Relaxed structures from a DFT study of B on Ti's site in TiO2 (I41/amd)

They can include metastable forms and reference structures, such as a clean host or a free molecule. Learned potentials proposed many of the starting structures, and made any amorphous part.

A periodic cell (BO96Ti47, charge +3), relaxed in r2SCAN:
144
Lattice="0 -7.5551 9.58 0 7.5551 9.58 -11.3326 -7.5551 0" pbc="T T T"
O -3.677 -2.814 0.801
Ti -7.541 -4.72 1.19
O -5.689 -4.676 1.565
O -1.864 -0.598 1.557
O -7.635 -4.747 3.106
O -3.752 -1.001 3.14
O -3.821 -4.731 3.173
O -0.043 -1.033 3.211
Ti -9.442 -8.493 3.621
Ti -9.598 -4.719 3.58
Ti -5.737 -4.725 3.572
Ti -5.666 -0.963 3.593
Ti -1.916 -0.923 3.684
O -9.506 -6.606 3.985
O -5.715 -6.614 3.97
O -5.709 -2.845 3.994
O -1.925 -2.85 4
O -1.934 0.928 4.069
O -9.456 -8.498 5.574
O -9.477 -4.719 5.567
O -5.697 -4.728 5.558
O -1.91 -4.741 5.569
O -5.666 -0.956 5.564
O -1.899 -0.969 5.617
O -1.904 2.833 5.648
Ti -9.427 -10.404 5.978
Ti -9.456 -6.602 5.974
Ti -5.713 -6.616 5.952
Ti -1.923 -2.881 5.97
Ti -9.44 -2.836 5.971
Ti -5.689 -2.849 5.984
Ti -5.649 0.932 5.973
Ti -1.914 0.928 6.044
O -7.585 -6.609 6.38
O -3.806 -6.639 6.36
O -0.012 -2.854 6.383
O -7.575 -2.842 6.406
O -3.79 -2.842 6.396
O -3.783 0.923 6.415
O -0.017 0.925 6.413
O -0.004 4.71 6.427
O -5.696 -6.608 7.942
O -9.458 -10.416 7.956
O -9.464 -6.635 7.976
O -1.901 -6.512 7.951
O -1.881 -2.961 7.984
O -9.472 -2.76 8.002
O -5.68 -2.844 7.982
O -5.668 0.944 7.97
O -1.897 0.939 8.013
O -1.875 4.79 8.005
Ti -3.826 -6.613 8.336
Ti -0.033 -2.783 8.306
Ti -7.557 -10.392 8.374
Ti -7.572 -6.614 8.38
Ti -11.329 -2.898 8.361
Ti -7.567 -2.826 8.392
Ti -3.797 -2.846 8.376
Ti -7.55 0.947 8.383
Ti -3.806 0.937 8.41
Ti -0.004 0.926 8.363
O -7.566 -8.501 8.782
O -3.775 -8.492 8.766
O -7.602 -4.719 8.785
O -3.826 -4.736 8.757
O -3.773 -0.967 8.792
O -0.053 -0.997 8.789
O -7.54 -0.942 8.793
O -3.785 2.835 8.796
O -0.001 2.828 8.794
O -0.001 6.826 9.001
O -11.1 -12.375 9.119
B -10.584 -11.749 10.267
O -3.951 -6.622 10.332
O -11.141 -10.489 10.368
O -7.62 -10.39 10.356
O -11.328 -6.667 10.37
O -7.556 -6.611 10.364
O -3.68 -2.876 10.369
O -7.635 -2.828 10.376
O -7.56 0.949 10.368
O -3.794 0.929 10.384
O -0.066 4.67 10.413
Ti -3.848 -8.479 10.745
O -1.183 -6.393 10.739
Ti -3.966 -4.741 10.727
Ti -11.319 -8.538 10.815
Ti -7.571 -8.503 10.764
Ti -7.636 -4.724 10.765
Ti -3.771 -0.966 10.774
Ti -7.546 -0.941 10.768
Ti -0.033 2.719 10.829
Ti -3.791 2.835 10.776
Ti -11.29 -1.164 10.86
O -9.598 -12.246 11.067
O -5.678 -8.56 11.168
O -9.443 -8.487 11.191
O -1.868 -5.416 11.204
O -9.478 -4.738 11.189
O -5.725 -4.673 11.15
O -5.671 -1.002 11.163
O -1.87 -1.011 11.176
O -9.485 -0.847 11.18
O -1.905 2.78 11.184
O -3.72 -4.689 12.634
O -7.544 -8.471 12.762
O -7.548 -4.741 12.762
O -7.576 -0.958 12.752
O 0 -0.971 12.759
O -3.783 -0.925 12.75
O -0.02 2.809 12.77
O -0.071 -4.652 12.957
Ti -9.426 -8.502 13.177
Ti -9.439 -4.724 13.189
Ti -5.649 -4.723 13.177
Ti -5.674 -0.955 13.159
Ti -1.901 -0.948 13.172
Ti -1.936 2.818 13.168
Ti -1.841 -4.715 13.323
O -9.421 -10.379 13.581
O -9.45 -6.612 13.579
O -5.594 -6.615 13.556
O -9.445 -2.838 13.566
O -5.645 -2.842 13.569
O -1.959 -2.821 13.616
O -1.907 0.93 13.57
O -5.643 -4.727 15.136
O -5.683 -0.952 15.14
O -9.464 -8.498 15.162
O -9.443 -4.721 15.158
O -1.857 -0.934 15.175
Ti -9.389 -6.626 15.555
Ti -5.669 -2.831 15.563
Ti -1.908 -2.789 15.597
Ti -1.941 0.943 15.562
O -7.537 -6.617 15.952
O -7.551 -2.836 15.961
O -3.776 -2.825 15.99
O 0 0.968 15.984
O -9.431 -6.622 17.535
O -5.669 -2.831 17.56
Ti -0.002 0.982 17.848
Ti -3.785 -2.832 17.97
O -7.57 -4.723 18.348

A periodic cell (BO48Ti23, charge +3), relaxed in r2SCAN:
72
Lattice="0 0 9.58 -7.5551 7.5551 0 -9.4438 -1.8888 4.79" pbc="T T T"
Ti -4.031 2.849 0.962
Ti -7.507 6.637 1.241
O -9.417 6.692 1.617
O -5.749 2.8 1.656
O -3.439 2.86 3.021
O -7.621 2.796 3.247
O -7.542 6.521 3.205
O -11.289 6.582 3.177
Ti -9.558 2.899 3.479
Ti -5.638 -0.932 3.583
Ti -5.871 2.822 3.621
Ti -9.424 6.67 3.574
O -1.757 0.94 4.041
O -9.556 1.03 3.97
O -5.551 0.969 3.982
O -13.228 4.747 3.971
O -5.619 4.688 3.982
O -9.461 4.625 4.189
O -9.611 1.554 5.322
O -13.387 2.852 5.507
O -5.533 -0.966 5.569
O -9.315 -0.793 5.639
O -5.75 2.81 5.581
O -9.456 6.677 5.635
Ti -5.632 0.921 5.958
Ti -13.203 4.723 5.983
Ti -5.753 4.7 5.965
Ti -1.863 1.032 6.063
Ti -9.467 4.954 6.067
B -8.952 0.503 6.207
O -7.518 0.737 6.344
O -3.754 0.987 6.391
O -11.3 4.541 6.402
O -7.628 4.589 6.396
O -15.086 4.797 6.418
O -11.827 1.066 6.732
O -9.379 0.797 7.602
O -5.73 4.791 7.942
O -5.681 0.968 7.958
O -1.885 0.955 8.018
O -13.2 4.674 7.978
O -9.444 4.869 8.031
Ti -7.479 0.892 8.36
Ti -3.75 0.889 8.355
Ti -15.079 4.705 8.399
Ti -11.336 4.7 8.393
Ti -7.588 4.731 8.412
Ti -11.041 0.945 8.477
O -3.865 2.85 8.692
O -7.531 -0.956 8.806
O -11.132 2.834 8.829
O -7.631 2.837 8.785
O -11.357 6.604 8.766
O -7.545 6.672 8.853
O -7.636 0.95 10.341
O -3.817 0.955 10.325
O -11.253 0.973 10.407
O -15.182 4.711 10.379
O -11.389 4.747 10.381
O -7.531 4.744 10.385
Ti -7.617 2.826 10.71
Ti -7.552 -0.955 10.801
Ti -11.45 2.9 10.766
Ti -11.328 6.646 10.773
O -13.281 2.809 11.126
O -5.663 -0.91 11.188
O -9.472 2.928 11.206
O -9.426 -0.901 11.263
O -11.407 2.88 12.742
O -7.53 -0.883 12.801
Ti -13.31 2.909 13.131
Ti -9.399 -0.964 13.235

A periodic cell (BO96Ti47, charge +2, atomic moments summing to 0.9 μB), relaxed in r2SCAN:
144
Lattice="0 -7.5551 9.58 0 7.5551 9.58 -11.3326 -7.5551 0" pbc="T T T"
O -3.727 -2.823 0.811
Ti -7.544 -4.741 1.185
O -5.634 -4.726 1.634
O -1.834 -0.827 1.598
O -7.549 -4.716 3.229
O -3.767 -4.732 3.209
O -0.003 -1.082 3.223
O -3.752 -0.943 3.178
Ti -9.456 -4.738 3.415
Ti -9.444 -8.484 3.619
Ti -5.673 -4.729 3.599
Ti -5.655 -0.962 3.586
Ti -1.892 -0.937 3.615
O -9.566 -6.593 3.971
O -5.692 -6.623 4.008
O -5.648 -2.837 4.003
O -1.905 -2.845 4.015
O -1.787 0.953 3.989
O -9.433 -8.495 5.569
O -9.517 -4.736 5.577
O -5.648 -4.729 5.593
O -1.853 -4.738 5.597
O -5.654 -0.957 5.58
O -1.903 -0.946 5.584
O -1.841 2.83 5.575
Ti -9.445 -10.409 5.985
Ti -9.454 -6.582 5.967
Ti -5.712 -6.615 5.979
Ti -9.432 -2.902 5.962
Ti -5.671 -2.846 5.99
Ti -1.9 -2.847 5.992
Ti -5.625 0.925 5.973
Ti -1.877 0.94 5.997
O -7.575 -6.592 6.39
O -3.802 -6.614 6.392
O -7.563 -2.881 6.398
O -3.77 -2.837 6.405
O -0.006 -2.821 6.433
O -0.001 0.899 6.421
O -3.757 0.967 6.386
O -0.009 4.752 6.425
O -9.473 -10.49 8.007
O -9.455 -6.622 7.98
O -5.678 -6.634 7.982
O -1.876 -6.59 7.953
O -1.877 -2.926 8.005
O -9.462 -2.847 7.987
O -5.677 -2.821 7.976
O -5.651 0.91 7.966
O -1.877 0.931 7.982
O -1.882 4.735 8.001
Ti -7.563 -10.41 8.393
Ti -11.322 -6.621 8.373
Ti -7.567 -6.628 8.396
Ti -3.801 -6.605 8.389
Ti -11.328 -2.907 8.356
Ti -7.564 -2.844 8.388
Ti -3.792 -2.823 8.384
Ti -0.008 -2.759 8.395
Ti -7.526 0.936 8.386
Ti -3.77 0.949 8.396
O -11.314 -12.465 8.816
O -11.317 -8.553 8.83
O -7.598 -8.516 8.781
O -3.765 -8.49 8.794
O -7.559 -4.734 8.8
O -3.805 -4.723 8.787
O -7.59 -0.961 8.779
O -3.739 -0.944 8.779
O -3.781 2.837 8.802
O -0.005 2.799 8.809
O 0.001 6.637 8.939
O -0.056 -5.37 10.072
O -7.474 0.921 10.343
O -7.509 -10.399 10.363
O -7.567 -6.632 10.373
O -3.753 -6.591 10.371
O -0.128 -2.98 10.419
O -11.325 -2.941 10.425
O -7.61 -2.841 10.383
O -3.88 -2.819 10.356
O -3.785 0.938 10.369
O -0.013 0.862 10.393
Ti -7.546 -8.523 10.769
Ti -3.76 -8.484 10.774
Ti -7.575 -4.736 10.772
Ti -3.834 -4.701 10.761
Ti -7.577 -0.947 10.767
Ti -3.814 -0.945 10.774
Ti -0.011 2.688 10.845
Ti -3.786 2.833 10.79
Ti -11.328 -1.224 10.869
Ti -0.024 -1.008 10.868
B -0.543 -4.163 11.111
O -9.325 -12.368 11.166
O -9.456 -8.585 11.179
O -5.645 -8.49 11.176
O -9.452 -4.774 11.199
O -5.684 -4.72 11.185
O -1.938 -4.475 11.157
O -5.696 -0.956 11.19
O -1.914 -0.998 11.196
O -9.495 -0.815 11.169
O -1.884 2.792 11.203
O -0.086 -4.505 12.435
O -7.543 -8.533 12.754
O -11.331 -4.772 12.787
O -3.77 -4.782 12.758
O -7.557 -4.732 12.776
O -7.587 -0.955 12.76
O -0.015 -0.971 12.783
O -3.808 -0.937 12.763
Ti -9.417 -8.555 13.167
Ti -9.437 -4.728 13.189
Ti -5.688 -4.733 13.187
Ti -1.93 -4.72 13.196
Ti -5.692 -0.957 13.178
Ti -1.94 -0.961 13.18
Ti -1.909 2.832 13.183
O -9.47 -10.427 13.557
O -9.41 -6.64 13.561
O -5.663 -6.627 13.576
O -9.437 -2.851 13.589
O -5.66 -2.844 13.581
O -1.94 -2.836 13.604
O -1.919 0.926 13.579
O -9.392 -8.545 15.14
O -9.478 -4.747 15.17
O -5.676 -4.731 15.159
O -5.685 -0.957 15.166
O -1.947 -0.959 15.171
Ti -9.342 -6.664 15.499
Ti -1.984 0.938 15.531
Ti -5.679 -2.842 15.576
Ti -1.919 -2.825 15.585
O -11.329 -6.783 15.873
O -7.53 -6.626 15.954
O -3.785 -2.869 15.994
O -7.574 -2.847 15.983
O -9.445 -6.617 17.526
O -5.672 -2.82 17.564
Ti -11.317 -6.82 17.682
Ti -3.79 -2.833 17.983
O -7.534 -4.743 18.349

A periodic cell (BO48Ti23, charge +3), relaxed in HSE06:
72
Lattice="0 0 9.58 -7.5551 7.5551 0 -9.4438 -1.8888 4.79" pbc="T T T"
Ti -3.906 2.788 1.098
Ti -7.564 6.307 1.291
O -5.679 2.799 1.613
O -9.413 6.704 1.599
O -3.634 2.838 3.024
O -7.541 2.708 3.229
O -7.566 6.462 3.211
O -11.315 6.574 3.157
Ti -5.656 -0.964 3.585
Ti -5.638 2.83 3.587
Ti -9.451 6.664 3.586
Ti -9.457 2.877 3.701
O -1.792 0.937 3.949
O -5.579 0.942 3.988
O -13.205 4.724 4.004
O -5.607 4.693 3.99
O -9.458 4.624 4.052
O -9.825 0.701 4.284
O -5.66 2.835 5.546
O -9.49 6.59 5.539
O -5.724 -0.946 5.554
O -9.952 0.415 5.638
O -13.24 2.812 5.553
O -9.279 2.744 5.705
Ti -5.681 0.939 5.927
Ti -1.98 0.953 5.927
Ti -13.227 4.711 5.976
Ti -5.626 4.697 5.987
Ti -9.435 4.765 6.059
O -11.238 0.726 6.22
O -3.818 0.964 6.331
O -7.616 1.085 6.38
O -11.324 4.685 6.403
O -7.526 4.747 6.443
O -15.146 4.758 6.399
B -8.928 1.6 6.454
O -9.387 1.3 7.776
O -5.7 0.859 7.915
O -1.948 0.855 7.877
O -13.231 4.721 7.943
O -9.417 4.721 7.977
O -5.655 4.751 7.973
Ti -11.27 0.991 8.328
Ti -7.491 0.889 8.396
Ti -3.792 0.89 8.358
Ti -7.501 4.616 8.366
Ti -15.095 4.691 8.366
Ti -11.345 4.702 8.372
O -7.631 -0.956 8.775
O -11.348 2.834 8.806
O -7.463 2.826 8.83
O -3.807 2.797 8.754
O -11.334 6.57 8.786
O -7.547 6.723 8.981
O -11.287 0.921 10.274
O -7.583 0.895 10.344
O -3.86 0.897 10.301
O -15.078 4.696 10.34
O -7.605 4.613 10.425
O -11.277 4.693 10.374
Ti -7.489 -1.021 10.767
Ti -11.332 2.831 10.79
Ti -11.302 6.583 10.763
Ti -7.614 2.685 10.854
O -9.46 -1.049 11.157
O -5.662 -0.986 11.184
O -13.19 2.806 11.201
O -9.441 2.734 11.294
O -7.58 -0.885 12.738
O -11.32 2.79 12.795
Ti -9.476 -1.081 12.966
Ti -13.188 2.831 13.186

A periodic cell (BO48Ti23, charge +2, net moment 1 μB), relaxed in HSE06:
72
Lattice="0 0 9.58 -7.5551 7.5551 0 -9.4438 -1.8888 4.79" pbc="T T T"
Ti -3.814 2.883 1.19
Ti -7.513 6.299 1.274
O -5.662 2.791 1.635
O -9.348 6.717 1.612
O -7.55 2.739 3.225
O -3.742 2.8 3.181
O -7.53 6.496 3.22
O -11.258 6.604 3.16
Ti -5.591 -0.938 3.584
Ti -5.67 2.82 3.62
Ti -9.442 2.961 3.632
Ti -9.397 6.696 3.605
O -9.387 0.79 3.894
O -5.606 0.932 4.006
O -1.782 0.974 3.99
O -13.162 4.733 3.996
O -5.626 4.707 3.999
O -9.398 4.7 4.059
O -9.465 0.2 5.047
O -5.562 -0.957 5.546
O -9.549 2.719 5.638
O -5.634 2.839 5.574
O -13.343 2.873 5.568
O -9.48 6.611 5.572
Ti -5.633 0.925 5.981
Ti -1.911 0.985 6
Ti -13.217 4.747 5.983
Ti -5.62 4.705 5.967
Ti -9.465 4.793 6.053
O -7.387 0.845 6.404
O -3.715 0.975 6.426
O -11.359 1.263 6.399
B -10.029 1.681 6.435
O -11.322 4.692 6.431
O -7.544 4.705 6.42
O -15.128 4.833 6.396
O -9.517 1.245 7.665
O -1.819 0.955 7.941
O -5.606 0.97 8.025
O -9.425 4.742 7.982
O -5.659 4.741 7.96
O -13.213 4.755 7.959
Ti -7.515 0.923 8.184
Ti -7.513 4.602 8.346
Ti -11.381 0.997 8.428
Ti -3.749 0.982 8.4
Ti -15.081 4.733 8.387
Ti -11.343 4.753 8.414
O -7.593 -0.919 8.747
O -7.527 2.805 8.79
O -3.743 2.86 8.817
O -11.286 6.636 8.813
O -11.368 2.873 8.856
O -7.514 6.634 8.958
O -15.02 4.721 10.326
O -7.607 0.904 10.364
O -11.269 0.956 10.364
O -3.673 0.99 10.376
O -7.535 4.605 10.413
O -11.262 4.752 10.393
Ti -7.417 -0.957 10.723
Ti -7.549 2.657 10.823
Ti -11.309 2.885 10.812
Ti -11.24 6.665 10.766
O -9.39 -1.103 11.116
O -5.589 -0.892 11.159
O -13.189 2.841 11.213
O -9.427 2.832 11.266
O -7.49 -0.975 12.709
O -11.305 2.808 12.802
Ti -9.368 -1.162 12.929
Ti -13.211 2.863 13.183

A periodic cell (BO48Ti23, charge +1), relaxed in HSE06:
72
Lattice="0 0 9.58 -7.5551 7.5551 0 -9.4438 -1.8888 4.79" pbc="T T T"
Ti -3.79 2.879 1.181
Ti -7.526 6.323 1.269
O -5.659 2.801 1.626
O -9.357 6.696 1.623
O -7.529 2.794 3.2
O -3.74 2.803 3.177
O -7.535 6.495 3.228
O -11.261 6.585 3.168
Ti -5.605 -0.93 3.589
Ti -5.643 2.834 3.608
Ti -9.423 2.872 3.643
Ti -9.405 6.655 3.638
O -9.4 0.874 3.924
O -5.596 0.942 4.002
O -1.799 0.954 4.002
O -13.173 4.741 4.002
O -5.616 4.724 4
O -9.4 4.667 4.081
O -9.532 0.302 5.222
O -5.571 -0.95 5.555
O -9.56 2.679 5.614
O -13.353 2.881 5.559
O -5.605 2.855 5.565
O -9.46 6.595 5.583
Ti -5.611 0.941 5.976
Ti -1.9 0.968 5.996
Ti -13.221 4.744 5.986
Ti -9.472 4.711 6.028
Ti -5.627 4.712 5.964
B -9.958 1.402 6.224
O -7.345 0.946 6.408
O -3.707 0.985 6.429
O -11.397 1.259 6.401
O -11.322 4.681 6.426
O -7.548 4.679 6.41
O -15.13 4.836 6.409
O -9.51 1.086 7.589
O -5.594 0.943 8.03
O -1.835 0.934 7.953
O -13.208 4.751 7.965
O -9.421 4.759 7.982
O -5.67 4.766 7.959
Ti -7.535 0.933 8.176
Ti -7.524 4.627 8.339
Ti -11.341 0.99 8.378
Ti -3.755 0.972 8.406
Ti -15.09 4.75 8.392
Ti -11.331 4.738 8.416
O -7.597 -0.916 8.751
O -7.552 2.819 8.77
O -11.322 2.857 8.837
O -3.745 2.863 8.809
O -11.287 6.622 8.82
O -7.515 6.725 9.003
O -11.274 0.95 10.346
O -15.057 4.739 10.34
O -7.575 0.916 10.353
O -3.689 0.98 10.377
O -7.539 4.625 10.387
O -11.26 4.737 10.387
Ti -7.437 -0.941 10.75
Ti -7.539 2.674 10.815
Ti -11.303 2.851 10.809
Ti -11.245 6.647 10.773
O -9.395 -1.004 11.185
O -5.594 -0.9 11.166
O -13.198 2.846 11.204
O -9.424 2.786 11.256
O -7.486 -0.957 12.721
O -11.319 2.845 12.781
Ti -9.4 -1.005 13.017
Ti -13.203 2.87 13.176

A periodic cell (BO48Ti23, net moment 1 μB), relaxed in HSE06:
72
Lattice="0 0 9.58 -7.5551 7.5551 0 -9.4438 -1.8888 4.79" pbc="T T T"
Ti -3.878 2.801 1.144
Ti -7.582 6.553 1.235
O -9.492 6.531 1.633
O -5.761 2.818 1.656
O -7.615 2.807 3.202
O -3.877 2.849 3.25
O -7.59 6.524 3.195
O -11.354 6.619 3.185
Ti -5.701 -0.966 3.595
Ti -5.772 2.873 3.619
Ti -9.478 6.622 3.592
Ti -9.477 2.805 3.7
O -5.654 0.948 4.013
O -1.821 0.967 3.96
O -13.218 4.71 4.002
O -5.711 4.741 4.022
O -9.531 4.663 4.07
O -9.258 1.009 4.54
O -5.666 -0.958 5.572
O -13.297 2.829 5.551
O -5.625 2.868 5.579
O -9.437 6.64 5.556
O -9.495 -1.121 5.654
O -9.162 2.88 5.725
Ti -5.559 0.951 5.907
B -8.818 1.486 5.879
Ti -1.801 1.012 5.983
Ti -13.225 4.702 5.99
Ti -9.412 4.79 6.025
Ti -5.649 4.751 5.988
O -7.471 1.097 6.265
O -11.591 0.897 6.39
O -3.731 0.933 6.426
O -15.114 4.683 6.422
O -11.331 4.671 6.398
O -7.521 4.838 6.41
O -9.396 1.094 7.318
O -5.672 0.872 7.934
O -1.839 1.028 8.034
O -13.223 4.718 7.973
O -9.437 4.74 7.964
O -5.663 4.678 7.968
Ti -11.525 0.929 8.191
Ti -7.439 0.949 8.291
Ti -3.7 0.899 8.398
Ti -11.333 4.673 8.372
Ti -7.542 4.734 8.378
Ti -15.136 4.752 8.37
O -7.695 -0.918 8.733
O -7.631 2.783 8.739
O -11.252 2.774 8.755
O -3.858 2.796 8.786
O -11.295 6.578 8.789
O -7.523 6.588 8.787
O -11.367 0.936 10.349
O -7.547 0.93 10.288
O -3.866 0.886 10.341
O -7.598 4.644 10.322
O -11.355 4.669 10.335
O -15.086 4.767 10.342
Ti -7.613 -0.928 10.79
Ti -11.324 2.766 10.775
Ti -7.608 2.793 10.764
Ti -11.367 6.561 10.776
O -5.701 -0.97 11.215
O -9.444 -0.883 11.21
O -13.205 2.869 11.21
O -9.469 2.756 11.267
O -7.589 -0.901 12.794
O -11.328 2.693 12.803
Ti -13.227 2.81 13.184
Ti -9.431 -0.932 13.442

A periodic cell (BO48Ti23, charge -1), relaxed in HSE06:
72
Lattice="0 0 9.58 -7.5551 7.5551 0 -9.4438 -1.8888 4.79" pbc="T T T"
Ti -3.789 2.836 1.206
Ti -7.546 6.585 1.216
O -9.433 6.645 1.589
O -5.72 2.821 1.66
O -11.337 6.623 3.148
O -3.831 2.843 3.24
O -7.599 2.855 3.193
O -7.544 6.655 3.193
Ti -5.657 -0.959 3.588
Ti -5.72 2.834 3.59
Ti -9.446 6.636 3.601
O -9.456 0.956 3.715
Ti -9.477 2.805 3.724
O -5.675 0.941 4.025
O -1.925 0.988 3.997
O -13.215 4.721 4.005
O -5.693 4.716 4.038
O -9.456 4.801 3.974
O -9.424 2.945 5.527
O -9.463 6.666 5.543
O -5.611 -0.96 5.564
O -13.282 2.845 5.561
O -5.763 2.809 5.606
O -9.313 -0.804 5.703
Ti -9.44 4.7 5.946
Ti -5.632 0.918 5.974
Ti -1.874 0.968 5.965
Ti -13.208 4.703 5.991
Ti -5.674 4.688 6.01
O -7.561 0.717 6.396
O -11.488 0.978 6.427
O -3.792 0.967 6.403
O -11.336 4.722 6.405
O -15.098 4.756 6.432
O -7.561 4.793 6.433
B -8.823 0.176 6.534
O -9.345 0.62 7.746
O -1.904 0.943 7.973
O -5.687 0.991 7.961
O -13.211 4.657 7.97
O -5.689 4.725 7.981
O -9.442 4.773 7.982
Ti -11.383 0.944 8.227
Ti -3.74 0.948 8.395
Ti -15.09 4.724 8.402
Ti -11.313 4.698 8.379
Ti -7.579 4.803 8.39
Ti -7.485 0.997 8.466
O -7.464 -0.965 8.844
O -11.239 2.801 8.759
O -7.626 2.843 8.795
O -3.788 2.838 8.797
O -11.356 6.614 8.782
O -7.569 6.661 8.89
O -3.813 0.935 10.347
O -11.367 4.716 10.334
O -11.3 0.953 10.375
O -7.59 0.95 10.365
O -15.103 4.706 10.387
O -7.527 4.739 10.392
Ti -7.553 -0.996 10.794
Ti -11.297 2.783 10.773
Ti -7.615 2.848 10.82
Ti -11.331 6.594 10.759
O -9.439 -0.961 11.204
O -5.669 -0.939 11.196
O -13.242 2.797 11.193
O -9.46 2.899 11.157
O -7.54 -0.96 12.765
O -11.354 2.849 12.752
Ti -9.433 -0.78 13.177
Ti -13.221 2.824 13.162

A periodic cell (BO48Ti23, net moment 1 μB), relaxed in HSE06:
72
Lattice="0 0 9.58 -7.5551 7.5551 0 -9.4438 -1.8888 4.79" pbc="T T T"
Ti -3.803 2.843 1.216
Ti -7.542 6.565 1.249
O -9.435 6.655 1.59
O -5.736 2.83 1.675
O -7.626 2.77 3.21
O -3.831 2.85 3.244
O -11.337 6.631 3.151
O -7.548 6.66 3.195
Ti -5.641 -0.952 3.596
O -9.464 0.96 3.627
Ti -5.712 2.82 3.598
Ti -9.45 6.7 3.596
Ti -9.483 2.968 3.708
O -5.649 0.938 4.033
O -1.927 1.006 4.002
O -13.218 4.725 3.997
O -5.72 4.707 4.037
O -9.45 4.83 3.962
O -9.43 2.977 5.505
O -9.476 6.676 5.54
O -5.604 -0.962 5.567
O -5.751 2.804 5.614
O -13.288 2.85 5.563
O -9.311 -0.822 5.669
Ti -5.628 0.913 5.982
Ti -1.881 0.989 5.97
Ti -13.205 4.704 5.993
Ti -9.44 4.731 5.974
Ti -5.666 4.68 6.011
O -7.559 0.704 6.379
O -11.492 0.99 6.416
O -3.776 0.963 6.422
O -11.335 4.731 6.411
O -15.099 4.752 6.438
O -7.556 4.793 6.437
B -8.82 0.154 6.503
O -9.347 0.6 7.717
O -5.689 0.979 7.967
O -1.872 1.026 8.005
O -13.211 4.657 7.976
O -5.686 4.715 7.985
O -9.438 4.769 7.982
Ti -11.372 0.969 8.205
Ti -3.76 0.968 8.412
Ti -15.081 4.706 8.406
Ti -11.317 4.713 8.384
Ti -7.573 4.74 8.387
Ti -7.501 0.973 8.451
O -7.465 -0.97 8.847
O -11.236 2.806 8.762
O -7.627 2.829 8.795
O -3.812 2.841 8.806
O -11.327 6.627 8.782
O -7.568 6.643 8.876
O -11.382 4.726 10.334
O -7.626 0.942 10.356
O -3.834 0.941 10.356
O -11.264 0.955 10.38
O -15.082 4.699 10.388
O -7.522 4.732 10.391
Ti -7.542 -0.998 10.776
Ti -11.296 2.781 10.766
Ti -7.629 2.829 10.825
Ti -11.331 6.597 10.757
O -9.464 2.967 11.145
O -9.438 -1.056 11.211
O -5.681 -0.945 11.208
O -13.229 2.801 11.202
O -7.567 -0.89 12.789
O -11.333 2.8 12.772
Ti -9.428 -0.973 13.144
Ti -13.226 2.825 13.168

A periodic cell (BO48Ti23, charge +3), relaxed in DD-RSH-CAM:
72
Lattice="0 0 9.58 -7.5551 7.5551 0 -9.4438 -1.8888 4.79" pbc="T T T"
Ti -3.905 2.782 1.095
Ti -7.563 6.296 1.302
O -5.677 2.784 1.626
O -9.421 6.652 1.617
O -3.624 2.848 3.008
O -7.543 2.719 3.214
O -7.565 6.485 3.201
O -11.323 6.587 3.152
Ti -5.658 -0.967 3.589
Ti -5.647 2.829 3.59
Ti -9.454 6.664 3.585
Ti -9.463 2.883 3.692
O -5.598 0.943 3.998
O -1.804 0.935 3.954
O -13.206 4.719 4.013
O -5.618 4.693 3.997
O -9.463 4.622 4.066
O -9.835 0.692 4.3
O -5.73 -0.945 5.544
O -13.236 2.809 5.541
O -5.648 2.837 5.535
O -9.478 6.589 5.529
O -9.962 0.44 5.653
O -9.272 2.746 5.699
Ti -5.667 0.946 5.925
Ti -1.973 0.947 5.922
Ti -13.227 4.712 5.974
Ti -5.626 4.703 5.984
Ti -9.432 4.762 6.06
O -11.221 0.752 6.21
O -3.816 0.953 6.339
O -7.612 1.104 6.397
O -15.142 4.734 6.411
O -11.322 4.686 6.415
O -7.526 4.74 6.449
B -8.921 1.611 6.456
O -9.383 1.296 7.768
O -5.693 0.862 7.905
O -1.945 0.853 7.865
O -13.228 4.715 7.934
O -9.414 4.722 7.97
O -5.655 4.748 7.962
Ti -11.269 0.997 8.329
Ti -7.485 0.892 8.39
Ti -3.789 0.885 8.358
Ti -7.501 4.598 8.358
Ti -15.091 4.692 8.368
Ti -11.343 4.703 8.372
O -7.615 -0.956 8.783
O -11.335 2.832 8.812
O -7.47 2.819 8.83
O -3.809 2.791 8.761
O -11.336 6.566 8.798
O -7.554 6.741 9.017
O -11.294 0.921 10.261
O -7.587 0.898 10.335
O -3.833 0.898 10.294
O -15.08 4.7 10.333
O -7.584 4.609 10.404
O -11.295 4.692 10.364
Ti -7.498 -1.016 10.765
Ti -7.61 2.688 10.844
Ti -11.335 2.83 10.786
Ti -11.316 6.579 10.766
O -9.464 -1.034 11.171
O -5.668 -0.983 11.195
O -13.194 2.808 11.209
O -9.441 2.743 11.3
O -7.586 -0.898 12.726
O -11.319 2.786 12.783
Ti -9.484 -1.077 12.979
Ti -13.192 2.824 13.186
